Relaxed structures: MnCoNi

In MnCoNi, every Ni atom was replaced by Pd or Pt. Each began in the structure of MnCoNi, and the atoms and the lattice relaxed within its symmetry.

MnCoPd (P3m1), spin-polarized, relaxed in PBE (VASP):
{"group": "P3m1", "cell": {"a": 4.203, "c": 2.668}, "sites": [["Co", "1c", "2/3", "1/3", 0.2837], ["Mn", "1a", 0, 0, 0.0462], ["Pd", "1b", "1/3", "2/3", 0.6701]]}
